Relaxed structures: La3Au8In3

One point defect at a time was put into La3Au8In3: Au-on-La antisite (17-fold site); Au vacancy (5-fold site). The perfect cell has 28 atoms. Its lattice was held, and the atoms relaxed.

La3Au8In3 (P-1), relaxed in PBEsol:
{"group": "P-1", "cell": {"a": 4.625, "b": 8.754, "c": 8.754, "alpha": 67.75, "beta": 74.69, "gamma": 74.69}, "sites": [["Au", "2i", 0.1366, 0.5735, 0.1529], ["Au", "2i", 0.1371, 0.1529, 0.5736], ["Au", "2i", 0.336, 0.0263, 0.3016], ["Au", "2i", 0.3361, 0.3016, 0.0263], ["In", "1g", 0, 0.5, 0.5], ["In", "2i", 0.4992, 0.7058, 0.2942], ["La", "1a", 0, 0, 0], ["La", "2i", 0.2922, 0.7078, 0.7078]]}

A neutral Au-on-La antisite (17-fold site) in La3Au8In3 (P-1), 28-atom cell, relaxed in PBEsol:
28
Lattice="2.3131 4.8796 6.891 -2.3118 -4.8796 6.8905 9.2496 0 0.0009" pbc="T T T"
La 4.626 -0.002 0.063
Au 2.33 -1.378 2.31
Au 6.943 -1.335 2.29
Au 2.313 1.335 2.296
Au 6.924 1.378 2.306
Au 4.628 -0.001 3.122
La 0.001 0 4.07
Au 2.421 -2.063 5.036
Au 6.826 -2.013 5.013
Au 2.418 2.023 5.019
Au 6.824 2.055 5.033
In -0.008 -1.993 6.925
In 4.629 -1.958 6.875
In 2.308 -0.018 6.92
In 6.943 0.018 6.924
In 4.621 1.96 6.877
In 9.26 1.99 6.924
Au 6.931 -2.108 8.758
Au 2.325 2.107 8.757
Au 2.304 -1.998 8.889
Au 6.95 1.999 8.891
La 0 -0.001 9.802
La 4.625 0.001 9.814
Au 6.938 -1.503 11.487
Au 2.303 1.503 11.486
Au 2.297 -1.183 11.656
Au 6.955 1.183 11.656
La 9.25 0.002 13.755

A neutral Au vacancy (5-fold site) in La3Au8In3 (P-1), 28-atom cell, relaxed in PBEsol:
27
Lattice="2.3131 4.8796 6.891 -2.3118 -4.8796 6.8905 9.2496 0 0.0009" pbc="T T T"
La 4.386 0.04 0.147
La 0.208 0.071 0.148
Au 6.969 1.277 2.222
Au 2.335 -1.353 2.273
Au 2.282 1.376 2.309
La -0.037 -0.128 4.043
La 4.654 -0.002 4.003
Au 6.783 -2.153 4.865
Au 6.952 2.065 4.944
Au 2.463 -2.166 4.987
Au 2.297 2.076 5.001
In 9.241 3.043 5.958
In 4.644 -1.977 6.861
In 0.004 -1.94 6.93
In 2.19 0.028 6.856
In 7.087 0.09 6.901
In 4.637 1.889 6.944
Au 2.346 -2.045 8.834
Au 6.907 -2.015 8.807
Au 2.335 1.984 8.815
Au 9.216 3.42 8.85
Au 6.914 1.894 9.072
La 0.026 -0.051 9.824
La 4.613 -0.085 9.872
Au 2.306 -1.33 11.637
Au 2.312 1.389 11.594
Au 6.944 0.826 11.838
